Computed properties of Ta4Ru2CoCu (Amm2)

This crystal was modelled from Ti4Ru2CoCu (Amm2; itself made from TiCo by substitution) by replacing Ti by Ta.

VASP relaxed the cell in r2SCAN, with PBE PAW potentials (Co, Cu, Ru_pv, Ta_pv), a 500 eV cutoff, Gaussian smearing of 0.1 eV. A copy was also relaxed with PBEsol (Quantum ESPRESSO) and the machine-learned potential PET-OMat-S.

Computing times, on virtual CPUs of a shared Intel Xeon server
Method | k-points | One run
r2SCAN (VASP) | 12×7×7 | not given
PBEsol (Quantum ESPRESSO) | 12×7×7 | 15 min on 16 CPUs
PET-OMat-S | n/a | under 1 s on 1 CPU
PBEsol+DMFT (w2dynamics) | 12×6×6 | not given
One run is the wall time to compute the 8-atom cell from scratch, at fixed geometry with those k-points, plus any analysis of its bands, orbitals and charges, which differs between methods. DMFT's k-points and times are for primitive cells, which can have fewer atoms, and one run covers its bands and all the iterations of its loop.

A machine-learned potential finds that this structure, once disturbed, distorts and gains at least 44 meV per atom. r2SCAN tends to overstate a metal's moments. The density of states is a broadened average over interpolated bands, and can be 20% or more from the value at the Fermi level itself. The spins were started parallel, and another order may lie lower.

The crystal is orthorhombic (Amm2). Its primitive cell in fractional coordinates:
a, b, c = 3.092, 6.994, 6.994 Å; α, β, γ = 53.81°, 90°, 90°
Ta 0 0.4867 0.0156
Ta 0 0.0156 0.4867
Ta 0 0.745 0.2544
Ta 0 0.2544 0.745
Co 0.5 0.3786 0.3786
Cu 0.5 0.116 0.116
Ru 0.5 0.6282 0.6282
Ru 0.5 0.8755 0.8755

At 0 K, PET-OMat-S finds it unstable, with imaginary vibration at the zone centre (down to 55i cm⁻¹).

Formation energy (eV/atom): r2SCAN gives −0.181, PBEsol gives −0.125, PET-OMat-S gives −0.134
Spin moment per atom (μB): r2SCAN gives 0.28, PBEsol gives 0.00
Volume per atom (Å³): r2SCAN gives 15.26, PBEsol gives 14.84, PET-OMat-S gives 15.46
Density of states at E_F (states/eV per atom): r2SCAN gives 0.57, PBEsol gives 0.93

It has no band gap in r2SCAN, and the states at the Fermi level are mainly Ta d and Ru d. Dynamical mean-field theory (PBEsol+DMFT in w2dynamics; U = 7.3 eV and J = 0.88 eV on Co d; U = 4.7 eV and J = 0.62 eV on Ru d) describes the paramagnet at 600 K. Such results depend on U and J. The paramagnet is a metal whose quasiparticles are damped, so its mass enhancement is rough. It has a mass enhancement of 1.8 and unscreened d moments of up to 0.9 μB.